Orthorhombic Pb2ZrCrO6 from first principles

The starting structure is that of Pb2ZrTiO6 (P4mm), with Ti replaced by Cr.

VASP relaxed the atoms and the lattice in PBE+U, with PBE PAW potentials (O, Cr_pv, Zr_sv, Pb_d), a 520 eV cutoff, Gaussian smearing of 0.05 eV, U = 3.7 eV on Cr d and 5×4×2 k-points along the computed cell's own vectors. r2SCAN was run once at that geometry, with no U, from the same starting spins. Its potential for Cr has the 3p shell in the core. The spins are collinear and spin–orbit coupling is left out, so no moment has an orbital part. An atom's moment is the part within a sphere round it, so the atoms' moments needn't add up to the cell's. In a test, such moments on V to Ni lay typically 0.2 to 0.4 μB from measured ordered moments. In a test, a search of spin orders like the one below ended with antiparallel spins for three in four known antiferromagnets, and with parallel ones for seven in eight ferromagnets.

Computing times, on virtual CPUs of a shared Intel Xeon server
Method | k-points | Work | Runs | Total CPU time
PBE+U (VASP) | 5×4×2 | 1 cell of 20 atoms, relaxed | 14 | 3.9 h
r2SCAN (VASP) | 5×4×2 | 1 cell of 20 atoms, fixed geometry | 1 | 85 min
A total includes any relaxation, mostly from another method's geometry, and further runs for band edges, spin states, other properties or references, whose cells and meshes can differ.

The relaxed crystal lies within 0.1 Å of the higher symmetry P4mm. In a test of crystals so near a higher symmetry, about one in twenty had stopped over 1 meV per atom short of its minimum. The PBE+U formation energy is against the pure elements, each relaxed by the same method but with no U on Cr. It includes the fitted corrections of Wang et al. (2021) that the Materials Project uses: −0.687 eV for each O and −1.999 eV for each Cr. In a test on known compounds, such values lay typically 0.05 eV per atom from measured enthalpies, and over 0.18 in one case of ten. It doesn't show whether the crystal is stable against other compounds.

The crystal is orthorhombic (Pmm2). Its 20-atom cell in POSCAR format:
Pb2ZrCrO6
1.0
0 0 4.3343
5.6554 0 0
0 11.3438 0
O Cr Zr Pb
12 2 2 4
Direct
0.6304 0.7605 0.1205
0.6304 0.2395 0.1205
0.6304 0.7605 0.3795
0.6304 0.2395 0.3795
0.1472 0 0
0.0919 0.5 0.25
0.6304 0.7605 0.6205
0.6304 0.2395 0.6205
0.6304 0.7605 0.8795
0.6304 0.2395 0.8795
0.1472 0 0.5
0.0919 0.5 0.75
0.548 0 0
0.548 0 0.5
0.5505 0.5 0.25
0.5505 0.5 0.75
0.9927 0.5 0
0.9873 0 0.25
0.9927 0.5 0.5
0.9873 0 0.75

Spin moments in μB, in the same order of atoms:
PBE+U: −0.01 −0.01 0.01 0.01 −0.10 0.00 0.01 0.01 −0.01 −0.01 0.10 0.00 2.11 −2.11 0.00 0.00 0.01 0.00 −0.01 0.00
r2SCAN: 0.00 0.00 0.00 0.00 −0.09 0.00 0.00 0.00 0.00 0.00 0.09 0.00 2.01 −2.01 0.00 0.00 0.01 0.00 −0.01 0.00

Net spin moment of the 20-atom cell: PBE+U gives 0.00 μB, r2SCAN gives 0.00 μB
Formation energy: PBE+U gives −2.328 eV/atom
Volume: PBE+U gives 13.90 Å³ per atom

In PBE+U the state given has antiparallel spins that cancel, and a gap at the computed k-points. Its spins started with sizes of 4 μB on Cr. The cell was doubled to hold this order. The crystal was first relaxed from a start with parallel spins, and two other patterns of signs were then tried at that geometry. The lower lay 149 meV per atom of Cr below the first state, so it was relaxed in its turn and is the one given. The first had parallel spins, with a net moment of 4.00 μB for this cell. An order that wasn't tried may lie lower. The relaxation kept the symmetry of the atoms and their starting spins. Any distortions of under 0.02 Å were then averaged out. The crystal started in the space group P4mm and ended in Pmm2. That change may belong to this one state at 0 K, and need not be seen in a sample.